Relaxed structures: Mn2Fe3Ni7

In Mn2Fe3Ni7, every Ni atom was replaced by Co or Pd. Each began in the structure of Mn2Fe3Ni7, and the atoms and the lattice relaxed within its symmetry.

Mn2Fe3Pd7 (Fmmm), spin-polarized, not the ground state, relaxed in r2SCAN (our DFT code):
{"group": "Fmmm", "cell": {"a": 5.676, "b": 7.172, "c": 17.053}, "sites": [["Fe", "4b", 0, 0, 0.5], ["Fe", "8i", 0, 0, 0.1606], ["Mn", "8i", 0, 0, 0.3318], ["Pd", "4a", 0, 0, 0], ["Pd", "8f", 0.25, 0.25, 0.25], ["Pd", "16j", 0.25, 0.25, 0.0853]]}

Mn2Fe3Pd7 (Fmmm), held on the lattice of Mn2Fe3Ni7, spin-polarized, relaxed in PBEsol (VASP):
{"group": "Fmmm", "cell": {"a": 4.964, "b": 6.999, "c": 14.998}, "sites": [["Fe", "4b", 0, 0, 0.5], ["Fe", "8i", 0, 0, 0.1693], ["Mn", "8i", 0, 0, 0.3323], ["Pd", "4a", 0, 0, 0], ["Pd", "8f", 0.25, 0.25, 0.25], ["Pd", "16j", 0.25, 0.25, 0.0857]]}

Mn2Fe3Pd7 (Fmmm), held on the lattice of Mn2Fe3Ni7, spin-polarized, relaxed in r2SCAN (our DFT code) (doubtful):
{"group": "Fmmm", "cell": {"a": 5.225, "b": 6.744, "c": 15.667}, "sites": [["Fe", "4b", 0, 0, 0.5], ["Fe", "8i", 0, 0, 0.1653], ["Mn", "8i", 0, 0, 0.3337], ["Pd", "4a", 0, 0, 0], ["Pd", "8f", 0.25, 0.25, 0.25], ["Pd", "16j", 0.25, 0.25, 0.0853]]}
